Relaxed structures: AlB2

In AlB2, every Al atom was replaced by Mg, Zr or W. Each began in the structure of AlB2, and the atoms and the lattice relaxed within its symmetry.

AlB2 (P6/mmm), relaxed in revPBE (VASP):
{"group": "P6/mmm", "cell": {"a": 3.021, "c": 3.299}, "sites": [["Al", "1a", 0, 0, 0], ["B", "2d", "1/3", "2/3", 0.5]]}

MgB2 (P6/mmm), relaxed in revPBE (VASP):
{"group": "P6/mmm", "cell": {"a": 3.092, "c": 3.539}, "sites": [["B", "2d", "1/3", "2/3", 0.5], ["Mg", "1a", 0, 0, 0]]}

ZrB2 (P6/mmm), relaxed in revPBE (VASP):
{"group": "P6/mmm", "cell": {"a": 3.184, "c": 3.556}, "sites": [["B", "2d", "1/3", "2/3", 0.5], ["Zr", "1a", 0, 0, 0]]}

WB2 (P6/mmm), unstable to distortion according to a learned potential, relaxed in PBE (GPAW):
{"group": "P6/mmm", "cell": {"a": 3.021, "c": 3.361}, "sites": [["B", "2d", "1/3", "2/3", 0.5], ["W", "1a", 0, 0, 0]]}

WB2 (P6/mmm), unstable to distortion according to a learned potential, relaxed in revPBE (VASP):
{"group": "P6/mmm", "cell": {"a": 3.031, "c": 3.366}, "sites": [["B", "2d", "1/3", "2/3", 0.5], ["W", "1a", 0, 0, 0]]}

ZrB2 (P6/mmm), held on the lattice of AlB2, relaxed in PBE (GPAW):
{"group": "P6/mmm", "cell": {"a": 3.01, "c": 3.287}, "sites": [["B", "2d", "1/3", "2/3", 0.5], ["Zr", "1a", 0, 0, 0]]}

ZrB2 (P6/mmm), held on the lattice of AlB2, relaxed in revPBE (VASP):
{"group": "P6/mmm", "cell": {"a": 3.021, "c": 3.299}, "sites": [["B", "2d", "1/3", "2/3", 0.5], ["Zr", "1a", 0, 0, 0]]}
